Crystal record: ZrWTi2C4 (R-3m)

The starting structure is that of WTi3C4 (R-3m), with 1/3 of the Ti replaced by Zr in one ordered arrangement.

Method
Quantum ESPRESSO relaxed the cell in PBEsol, with GBRV 1.5 ultrasoft PBEsol pseudopotentials, cutoffs of 50 Ry for the orbitals and 400 Ry for the density, and Gaussian smearing of 0.1 eV. A copy was also relaxed with the machine-learned potential PET-OMat-S.

Computing times, on virtual CPUs of a shared server
Method | k-points | One run
PBEsol (Quantum ESPRESSO) | 14×14×14 | 98 s on 16 CPUs
r2SCAN+rVV10 (VASP) | 14×14×14 | not given
PET-OMat-S | n/a | under 1 s on 1 CPU
One run is the wall time to compute the 8-atom cell from scratch, at fixed geometry with those k-points, plus any analysis of its bands, orbitals and charges, which differs between methods.

The density of states is a broadened average over interpolated bands, and can be 20% or more from the value at the Fermi level itself. The formation energy's elemental references include diamond-cubic C.

Properties
Property | Method and value
Formation energy (eV/atom) | PBEsol gives −0.684, PET-OMat-S gives −0.655
Volume per atom (Å³) | PBEsol gives 10.64, PET-OMat-S gives 10.92
Bulk modulus (GPa) | PET-OMat-S gives 261
Density of states at E_F (states/eV per atom) | PBEsol gives 0.28

It has no band gap in PBEsol, and the states at the Fermi level are mainly C p, Ti d and W d.

Stability
At 0 K, PET-OMat-S finds no imaginary vibration in a supercell of 32 atoms.

Structure
The crystal is trigonal (R-3m). Its primitive cell in extended XYZ format, in Å:
8
Lattice="3.1084 0 0 -1.5542 -2.6919 0 0 1.7946 -10.1721" pbc="T T T"
C 0 0 -3.679
C 0 -1.795 -1.227
C 1.554 0.897 -8.945
C 1.554 -0.897 -6.493
Ti 0 0 -7.699
Ti 1.554 -0.897 -2.473
Zr 1.554 0.897 -5.086
W 0 0 0